Hexagonal Ca2PdAl3 from first principles

The starting structure is a calculated one from the Alexandria database (agm002251200).

The geometry is from r2SCAN (our DFT code, 500 eV cutoff) under symmetry constraints. Single-point runs followed with the hybrid HSE06 (our DFT code). Values from PBEsol (our DFT code) and the machine-learned potential PET-OMAD-S follow a separate relaxation.

Computing times, on virtual CPUs of a shared AMD EPYC server
Method | k-points | One run
r2SCAN (our DFT code) | 6×6×3 | 30 s on 1 CPU
r2SCAN (VASP) | 6×6×3 | not given
PBEsol (our DFT code) | 6×6×3 | 17 s on 1 CPU
r2SCAN+SOC (our DFT code) | 6×6×3 | 35 s on 2 CPUs
HSE06 (our DFT code) | 6×6×3 | 36 s on 4 CPUs
HSE03 (our DFT code) | 6×6×3 | 36 s on 4 CPUs
PET-OMAD-S | n/a | under 1 s on 1 CPU
One run is the wall time to compute the 12-atom cell from scratch, at fixed geometry with those k-points, plus any analysis of its bands, orbitals and charges, which differs between methods.

HSE06 tends to make a metal's bands too wide and its moments too large, so a GGA is often nearer to measurement. The density of states is a broadened average over interpolated bands, and can be 20% or more from the value at the Fermi level itself.

data_Ca2PdAl3
_symmetry_space_group_name_H-M 'P63/mmc'
_symmetry_Int_Tables_number 194
_cell_length_a 5.585
_cell_length_b 5.585
_cell_length_c 8.922
_cell_angle_alpha 90
_cell_angle_beta 90
_cell_angle_gamma 120
loop_
_atom_site_label
_atom_site_fract_x
_atom_site_fract_y
_atom_site_fract_z
Al1 0.3275 0.1637 0.25
Ca1 0.3333 0.6667 0.0586
Pd1 0 0 0

At 0 K, PBEsol finds no imaginary vibration at the zone centre.

Property | Method and value
Formation energy (eV/atom) | r2SCAN gives −0.597, PBEsol gives −0.571, PET-OMAD-S gives −0.583
Volume per atom (Å³) | r2SCAN gives 20.08, PBEsol gives 19.72, PET-OMAD-S gives 19.67
Bulk modulus (GPa) | PBEsol gives 73, PET-OMAD-S gives 67
Density of states within 0.4 eV of E_F (states/eV per atom) | r2SCAN gives 0.40, HSE06 gives 0.35, PBEsol gives 0.44
Highest phonon at Γ (cm⁻¹) | PBEsol gives 361, PET-OMAD-S gives 345

It has no band gap in r2SCAN. It has none in HSE06 or HSE03 either.